Relaxed structures: Mo6BiSe8

In Mo6BiSe8, one Se atom in 16 (4-fold site) was replaced by P, S or Br. All runs used one cell of 30 atoms, in which the atoms and the lattice relaxed.

Mo6BiSe8 (R-3), relaxed in r2SCAN:
{"group": "R-3", "cell": {"a": 9.625, "c": 11.87}, "sites": [["Bi", "3a", 0, 0, 0], ["Mo", "18f", 0.0145, 0.167, 0.4066], ["Se", "6c", 0, 0, 0.2397], ["Se", "18f", 0.0018, 0.3733, 0.252]]}

Mo6BiSe8 (R-3), relaxed in PBEsol:
{"group": "R-3", "cell": {"a": 9.458, "c": 11.79}, "sites": [["Bi", "3a", 0, 0, 0], ["Mo", "18f", 0.0165, 0.1712, 0.4052], ["Se", "6c", 0, 0, 0.2396], ["Se", "18f", 0.0013, 0.6277, 0.7491]]}

P substituting for Se (4-fold site) in Mo6BiSe8 (R-3), 1 in 16, relaxed in PBEsol:
30
Lattice="-4.7146 8.2221 0.0588 4.728 8.2299 0.0458 0.0063 -5.5337 -7.8696" pbc="T T T"
Mo -0.915 -1.292 -6.999
Mo 1.545 -0.152 -7.006
Mo -0.671 1.415 -7.004
Se 1.202 -2.718 -6.842
Se 1.753 2.365 -6.827
Se 1.709 8.444 -6.788
Se 0.005 5.426 -6.69
Se -0.057 10.946 -4.986
Se -1.246 2.709 -4.868
Mo -1.584 0.108 -4.751
Se 2.928 5.787 -4.842
Se -1.768 7.868 -4.826
Mo 0.619 -1.412 -4.744
Mo 0.838 1.227 -4.744
Bi -0.007 5.449 -3.878
Mo -0.909 9.639 -3.019
Mo 1.493 10.815 -3.007
Mo -0.685 12.325 -2.999
Se 1.708 3.016 -2.928
Se -2.998 5.136 -2.925
Se 1.195 8.203 -2.876
Se -0.075 -0.05 -2.781
Se -0.01 5.512 -1.068
Se 3.495 5.454 -0.954
P -1.535 8.514 -1.002
Se -1.769 2.427 -0.946
Mo -1.552 11.081 -0.771
Mo 0.877 12.22 -0.776
Mo 0.667 9.516 -0.731
Bi -3.966 8.34 -0.016

S substituting for Se (4-fold site) in Mo6BiSe8 (R-3), 1 in 16, relaxed in r2SCAN (doubtful: the cells may differ in a second way, such as a distortion that only some of them made, so their differences needn't come from the stated change):
30
Lattice="-4.7753 8.2834 0.0604 4.9581 8.389 -0.024 0.0093 -5.5754 -7.8825" pbc="T T T"
Bi 4.609 2.663 -7.897
Mo -0.795 -1.27 -7.021
Mo 1.608 -0.13 -7.01
Mo -0.613 1.404 -7.043
Se -2.937 0.317 -6.928
Se 1.871 2.445 -6.904
Se -3.453 5.533 -6.879
Se 0.202 5.558 -6.723
Se 0.159 11.088 -5.016
Se -1.196 2.749 -4.905
Se 3.265 5.952 -4.93
Mo 0.716 -1.381 -4.823
Mo -1.481 0.105 -4.794
Mo 0.935 1.272 -4.802
Se -1.68 7.992 -4.832
Bi -0.301 5.411 -3.931
Se 1.918 3.094 -2.98
Se 1.433 8.373 -2.975
Mo -0.706 9.814 -3.01
Mo 1.701 10.983 -3.05
Mo -0.531 12.472 -3.043
Se -3.032 5.178 -2.923
Se 0.09 0.006 -2.813
Se 0.078 5.592 -1.121
Se 3.666 5.565 -0.981
Se -1.757 2.466 -0.926
S -1.45 8.765 -0.909
Mo 0.831 9.74 -0.849
Mo -1.386 11.182 -0.8
Mo 1.031 12.393 -0.833

S substituting for Se (4-fold site) in Mo6BiSe8 (R-3), 1 in 16, relaxed in PBEsol:
30
Lattice="-4.6972 8.1591 0.0408 4.7304 8.1783 0.0247 0.0023 -5.4771 -7.871" pbc="T T T"
Bi -4.645 2.704 -7.812
Mo -0.881 -1.277 -7.018
Mo 1.543 -0.156 -7.013
Mo -0.655 1.41 -7.031
Se 1.809 2.371 -6.881
Se 1.763 8.496 -6.869
Se -3.492 5.396 -6.842
Se 0.039 5.409 -6.716
Se -0.005 10.846 -4.974
Se -1.204 2.723 -4.907
Se 2.958 5.758 -4.883
Se -1.727 7.803 -4.853
Mo 0.649 -1.423 -4.778
Mo -1.538 0.124 -4.778
Mo 0.885 1.245 -4.781
Bi -0.002 5.411 -3.901
Mo -0.87 9.584 -3.001
Mo 1.557 10.732 -3.04
Mo -0.641 12.259 -3.029
Se 1.737 3.021 -2.937
Se -2.938 5.096 -2.936
Se 1.233 8.129 -2.908
Se 0.013 -0.024 -2.82
Se -0.003 5.478 -1.092
Se -1.73 2.388 -0.958
Se 3.516 5.451 -0.966
S -1.627 8.578 -0.901
Mo 0.68 9.477 -0.799
Mo -1.516 10.997 -0.789
Mo 0.911 12.151 -0.799

Br substituting for Se (4-fold site) in Mo6BiSe8 (R-3), 1 in 16, relaxed in r2SCAN (doubtful: the cells may differ in a second way, such as a distortion that only some of them made, so their differences needn't come from the stated change):
30
Lattice="-4.908 8.3897 -0.08 4.9655 8.4227 -0.1113 0.0073 -5.512 -7.7854" pbc="T T T"
Mo -0.801 -1.217 -6.961
Mo 1.596 -0.054 -6.968
Mo -0.629 1.414 -6.964
Se -3.569 5.713 -7
Se -2.945 0.344 -6.882
Se 1.735 2.583 -6.88
Se 0.089 5.724 -6.792
Se 0.123 11.243 -5.205
Se 3.294 6.012 -4.956
Se -1.805 8.175 -4.951
Se -1.21 2.812 -4.857
Mo 0.729 -1.337 -4.782
Mo -1.481 0.137 -4.757
Mo 0.919 1.331 -4.756
Bi -0.437 5.619 -4.004
Mo -0.767 9.998 -3.213
Mo 1.632 11.122 -3.196
Mo -0.603 12.628 -3.23
Se 1.35 8.499 -3.122
Se 1.991 3.156 -3.037
Se -3.13 5.3 -3.003
Se 0.089 0.041 -2.771
Se 0.06 5.568 -1.184
Br -1.715 8.732 -1.051
Se -1.202 13.985 -1.093
Se -1.853 2.529 -0.98
Mo 0.753 9.87 -1.012
Mo -1.456 11.363 -1.007
Mo 0.936 12.517 -0.992
Bi 4.339 8.439 -0.137

Br substituting for Se (4-fold site) in Mo6BiSe8 (R-3), 1 in 16, relaxed in PBEsol:
30
Lattice="-4.7555 8.2009 -0.032 4.7922 8.222 -0.0554 0.0071 -5.4327 -7.8155" pbc="T T T"
Bi 4.489 2.765 -7.853
Mo -0.866 -1.246 -6.977
Mo 1.553 -0.105 -6.989
Mo -0.636 1.403 -6.971
Se -2.957 0.364 -6.87
Se 1.753 2.469 -6.871
Se -3.526 5.487 -6.923
Se 0.023 5.523 -6.779
Se 0.081 10.985 -5.095
Se -1.176 2.767 -4.874
Se 3.042 5.833 -4.922
Se -1.745 7.903 -4.919
Mo 0.69 -1.385 -4.76
Mo -1.508 0.151 -4.754
Mo 0.917 1.292 -4.758
Bi 0.05 5.492 -3.961
Mo -0.821 9.723 -3.16
Mo 1.604 10.836 -3.141
Mo -0.61 12.372 -3.147
Se 1.827 3.103 -3.003
Se -2.967 5.149 -2.973
Se 1.26 8.231 -3.03
Se 0.052 0.018 -2.798
Se -0.006 5.448 -1.128
Se -1.779 2.418 -0.968
Se 3.551 5.486 -1.001
Br -1.756 8.528 -1.022
Mo 0.701 9.576 -0.926
Mo -1.508 11.107 -0.926
Mo 0.91 12.231 -0.912
